Crystal record: PbCdSnS3 (Imm2)

PbCdSnS3 was built from PbCdSnTe3 (Imm2; itself made from PbTe by substitution) by replacing Te by S.

The geometry is from r2SCAN (VASP, 450 eV cutoff) under symmetry constraints. Single-point runs followed with the hybrid HSE06 (VASP). Values from PBEsol (VASP) follow a separate relaxation.

Computing times, on virtual CPUs of a shared Intel Xeon server
Method | k-points | One run
r2SCAN (VASP) | 9×9×9 | not given
r2SCAN (GPAW) | 9×9×9 | 7.1 min on 8 CPUs
PBEsol (VASP) | 9×9×9 | not given
HSE06 (VASP) | 8×8×8 | not given
One run is the wall time to compute the 6-atom cell from scratch, at fixed geometry with those k-points, plus any analysis of its bands, orbitals and charges, which differs between methods. HSE06 (VASP) takes its exact exchange from every second k-point along each axis.

A machine-learned potential finds that this structure, once disturbed, distorts and gains at least 6 meV per atom. The HSE06 k-mesh misses a band edge, which was reached by a step of 0.15 eV along the r2SCAN bands. Spin-orbit coupling is left out of the properties listed below, though the crystal holds Pb. The formation energy's elemental references include the S8 molecule.

The crystal is orthorhombic (Imm2). Its primitive cell in fractional coordinates:
a, b, c = 4.029, 5.836, 7.074 Å; α, β, γ = 114.36°, 106.55°, 90°
Cd 0.337 0.837 0.674
Sn 0.672 0.172 0.3439
S 0.9812 0.9812 0.9624
S 0.6815 0.6815 0.363
S 0.3253 0.3253 0.6505
Pb 0.0031 0.5031 0.0061

Cd has 6 S at 2.68 to 2.92 Å; Sn has 6 S at 2.75 to 3.08 Å; Pb has 6 S at 2.93 to 2.97 Å.

At 0 K, the machine-learned potential PET-OMat-S finds it unstable, with imaginary vibration at the zone centre (down to 93i cm⁻¹).

Property | r2SCAN | HSE06 | PBEsol
Band gap (eV) | 0.43 | 0.74 | 0.00
Formation energy (eV/atom) | −0.578 | n/a | −0.497
Volume per atom (Å³) | 23.99 | n/a | 23.13
Harmonic-mean hole mass (m_e) | 0.24 | n/a | n/a

In r2SCAN the gap is indirect; the valence edge is mainly S p and Sn s; the conduction edge is mainly Cd s and Pb p.